Relaxed structures: InSn

Films of InSn with (010) faces were cut to different thicknesses. Each has the bulk's composition, and bare surfaces. Indices refer to the conventional cell of the ordered crystal (C2/m). The in-plane lattice was held at the bulk's, and all atoms relaxed.

InSn (C2/m), relaxed in PBE (GPAW):
{"group": "C2/m", "cell": {"a": 6.702, "b": 5.632, "c": 6.502, "beta": 114.51}, "sites": [["In", "4i", 0.2463, 0.5, 0.877], ["Sn", "4i", 0.2453, 0, 0.6185]]}

The (010) surface of InSn (C2/m), 5.7 Å film, relaxed in PBE (GPAW):
8
Lattice="6.502 -0.0136 0 -2.769 6.1045 0 0 0 15.827" pbc="T T F"
In 5.036 1.485 6.458
In -1.303 4.606 6.458
Sn 1.718 1.562 6.633
Sn 2.015 4.529 6.633
Sn 3.4 1.476 9.194
Sn 0.333 4.614 9.194
In 0.082 1.554 9.369
In 3.651 4.537 9.369

The (010) surface of InSn (C2/m), 8.5 Å film, relaxed in PBE (GPAW):
12
Lattice="6.502 -0.0136 0 -2.769 6.1045 0 0 0 18.6539" pbc="T T F"
In 5.23 1.45 6.488
In -1.497 4.641 6.488
Sn 1.977 1.553 6.703
Sn 1.756 4.538 6.703
Sn 3.625 1.438 9.327
In 0.348 1.571 9.327
In 3.385 4.52 9.327
Sn 0.108 4.653 9.327
Sn 1.977 1.553 11.951
Sn 1.756 4.538 11.951
In 5.23 1.45 12.166
In -1.497 4.641 12.166

The (010) surface of InSn (C2/m), 11.3 Å film, relaxed in PBE (GPAW):
16
Lattice="6.502 -0.0136 0 -2.769 6.1045 0 0 0 21.4809" pbc="T T F"
In 4.61 1.516 6.448
In -0.877 4.575 6.448
Sn 1.396 1.585 6.507
Sn 2.337 4.506 6.507
Sn 2.934 1.49 9.233
Sn 0.799 4.601 9.233
In -0.311 1.607 9.259
In 4.044 4.484 9.259
In 5.429 1.431 12.221
Sn 2.183 1.549 12.248
Sn 1.55 4.542 12.248
In -1.696 4.659 12.221
In 0.508 1.523 15.033
Sn 3.721 1.454 14.974
Sn 0.012 4.637 14.974
In 3.225 4.568 15.033
